Relaxed structures: In4GaAlN6

In In4GaAlN6, every Al atom was replaced by B, Sc or Y. Each began in the structure of In4GaAlN6, and the atoms and the lattice relaxed within its symmetry.

In4GaAlN6 (P3), relaxed in LAK (VASP):
{"group": "P3", "cell": {"a": 5.961, "c": 5.592}, "sites": [["Al", "1a", 0, 0, 0.9969], ["Ga", "1c", "2/3", "1/3", 0.9953], ["In", "1b", "1/3", "2/3", 0.9993], ["In", "3d", 0.33, 0.3224, 0.4988], ["N", "1a", 0, 0, 0.6603], ["N", "1b", "1/3", "2/3", 0.6108], ["N", "1c", "2/3", "1/3", 0.6461], ["N", "3d", 0.3238, 0.2971, 0.105]]}

In4GaAlN6 (P3), relaxed in AM05 (SIESTA):
{"group": "P3", "cell": {"a": 5.921, "c": 5.557}, "sites": [["Al", "1a", 0, 0, 0.9975], ["Ga", "1c", "2/3", "1/3", 0.9981], ["In", "1b", "1/3", "2/3", 0.0005], ["In", "3d", 0.3308, 0.3221, 0.4977], ["N", "1a", 0, 0, 0.6578], ["N", "1b", "1/3", "2/3", 0.6105], ["N", "1c", "2/3", "1/3", 0.6477], ["N", "3d", 0.3258, 0.2989, 0.105]]}

In4GaBN6 (P3), relaxed in PBEsol (VASP):
{"group": "P3", "cell": {"a": 5.724, "c": 5.395}, "sites": [["B", "1a", 0, 0, 0.9941], ["Ga", "1c", "2/3", "1/3", 0.9942], ["In", "1b", "1/3", "2/3", 0.0003], ["In", "3d", 0.3173, 0.3087, 0.4964], ["N", "1a", 0, 0, 0.7061], ["N", "1b", "1/3", "2/3", 0.6041], ["N", "1c", "2/3", "1/3", 0.6413], ["N", "3d", 0.2884, 0.2596, 0.0969]]}

In4GaBN6 (P3), relaxed in LAK (VASP):
{"group": "P3", "cell": {"a": 5.821, "c": 5.44}, "sites": [["B", "1a", 0, 0, 0.991], ["Ga", "1c", "2/3", "1/3", 0.994], ["In", "1b", "1/3", "2/3", 0.001], ["In", "3d", 0.318, 0.3096, 0.4992], ["N", "1a", 0, 0, 0.7044], ["N", "1b", "1/3", "2/3", 0.6022], ["N", "1c", "2/3", "1/3", 0.6398], ["N", "3d", 0.2892, 0.2611, 0.0967]]}

In4GaBN6 (P3), relaxed in AM05 (SIESTA):
{"group": "P3", "cell": {"a": 5.757, "c": 5.42}, "sites": [["B", "1a", 0, 0, 0.9947], ["Ga", "1c", "2/3", "1/3", 0.9946], ["In", "1b", "1/3", "2/3", 0.001], ["In", "3d", 0.317, 0.308, 0.4963], ["N", "1a", 0, 0, 0.7058], ["N", "1b", "1/3", "2/3", 0.6032], ["N", "1c", "2/3", "1/3", 0.641], ["N", "3d", 0.2878, 0.259, 0.0969]]}

In4GaScN6 (P3), relaxed in LAK (VASP):
{"group": "P3", "cell": {"a": 6.103, "c": 5.64}, "sites": [["Ga", "1c", "2/3", "1/3", 0.0013], ["In", "1b", "1/3", "2/3", 0.0012], ["In", "3d", 0.3394, 0.3316, 0.4995], ["N", "1a", 0, 0, 0.6279], ["N", "1b", "1/3", "2/3", 0.6132], ["N", "1c", "2/3", "1/3", 0.6496], ["N", "3d", 0.3502, 0.3257, 0.109], ["Sc", "1a", 0, 0, 0.0012]]}

In4GaScN6 (P3), relaxed in AM05 (SIESTA):
{"group": "P3", "cell": {"a": 6.059, "c": 5.579}, "sites": [["Ga", "1c", "2/3", "1/3", 0.0009], ["In", "1b", "1/3", "2/3", 0.0031], ["In", "3d", 0.3389, 0.3307, 0.4995], ["N", "1a", 0, 0, 0.6316], ["N", "1b", "1/3", "2/3", 0.6126], ["N", "1c", "2/3", "1/3", 0.6488], ["N", "3d", 0.3482, 0.3232, 0.1073], ["Sc", "1a", 0, 0, 0.0027]]}

In4GaYN6 (P3), relaxed in PBEsol (VASP):
{"group": "P3", "cell": {"a": 6.114, "c": 5.573}, "sites": [["Ga", "1c", "2/3", "1/3", 0.0027], ["In", "1b", "1/3", "2/3", 0.0039], ["In", "3d", 0.3455, 0.3379, 0.5004], ["N", "1a", 0, 0, 0.603], ["N", "1b", "1/3", "2/3", 0.6156], ["N", "1c", "2/3", "1/3", 0.6509], ["N", "3d", 0.3681, 0.345, 0.1114], ["Y", "1a", 0, 0, 0.0086]]}

In4GaYN6 (P3), relaxed in LAK (VASP):
{"group": "P3", "cell": {"a": 6.194, "c": 5.67}, "sites": [["Ga", "1c", "2/3", "1/3", 0.0047], ["In", "1b", "1/3", "2/3", 0.0017], ["In", "3d", 0.3458, 0.3368, 0.5], ["N", "1a", 0, 0, 0.6025], ["N", "1b", "1/3", "2/3", 0.6146], ["N", "1c", "2/3", "1/3", 0.6524], ["N", "3d", 0.3677, 0.3448, 0.1125], ["Y", "1a", 0, 0, 0.0068]]}

In4GaYN6 (P3), relaxed in AM05 (SIESTA):
{"group": "P3", "cell": {"a": 6.157, "c": 5.602}, "sites": [["Ga", "1c", "2/3", "1/3", 0.0032], ["In", "1b", "1/3", "2/3", 0.0045], ["In", "3d", 0.3455, 0.3376, 0.5004], ["N", "1a", 0, 0, 0.6049], ["N", "1b", "1/3", "2/3", 0.6151], ["N", "1c", "2/3", "1/3", 0.6507], ["N", "3d", 0.3665, 0.3432, 0.1106], ["Y", "1a", 0, 0, 0.0086]]}

In4GaScN6 (P3), held on the lattice of In4GaAlN6, relaxed in r2SCAN (VASP):
{"group": "P3", "cell": {"a": 5.902, "c": 5.538}, "sites": [["Ga", "1c", "2/3", "1/3", 0.9995], ["In", "1b", "1/3", "2/3", 0], ["In", "3d", 0.3395, 0.3312, 0.4973], ["N", "1a", 0, 0, 0.6298], ["N", "1b", "1/3", "2/3", 0.6149], ["N", "1c", "2/3", "1/3", 0.6518], ["N", "3d", 0.3511, 0.3266, 0.1103], ["Sc", "1a", 0, 0, 0.0013]]}

In4GaScN6 (P3), held on the lattice of In4GaAlN6, relaxed in PBEsol (VASP):
{"group": "P3", "cell": {"a": 5.887, "c": 5.53}, "sites": [["Ga", "1c", "2/3", "1/3", 0.9993], ["In", "1b", "1/3", "2/3", 0.0002], ["In", "3d", 0.3392, 0.3309, 0.4968], ["N", "1a", 0, 0, 0.6315], ["N", "1b", "1/3", "2/3", 0.6152], ["N", "1c", "2/3", "1/3", 0.6518], ["N", "3d", 0.3504, 0.3258, 0.11], ["Sc", "1a", 0, 0, 0.0015]]}

In4GaScN6 (P3), held on the lattice of In4GaAlN6, relaxed in LAK (VASP):
{"group": "P3", "cell": {"a": 5.962, "c": 5.591}, "sites": [["Ga", "1c", "2/3", "1/3", 0.999], ["In", "1b", "1/3", "2/3", 0.9984], ["In", "3d", 0.3389, 0.3308, 0.4977], ["N", "1a", 0, 0, 0.6305], ["N", "1b", "1/3", "2/3", 0.6143], ["N", "1c", "2/3", "1/3", 0.6513], ["N", "3d", 0.3508, 0.3263, 0.1107], ["Sc", "1a", 0, 0, 0.0014]]}

In4GaScN6 (P3), held on the lattice of In4GaAlN6, relaxed in AM05 (SIESTA):
{"group": "P3", "cell": {"a": 5.921, "c": 5.557}, "sites": [["Ga", "1c", "2/3", "1/3", 0.9999], ["In", "1b", "1/3", "2/3", 0.0008], ["In", "3d", 0.3391, 0.3305, 0.4968], ["N", "1a", 0, 0, 0.6334], ["N", "1b", "1/3", "2/3", 0.6146], ["N", "1c", "2/3", "1/3", 0.6515], ["N", "3d", 0.3486, 0.3238, 0.1094], ["Sc", "1a", 0, 0, 0.0013]]}
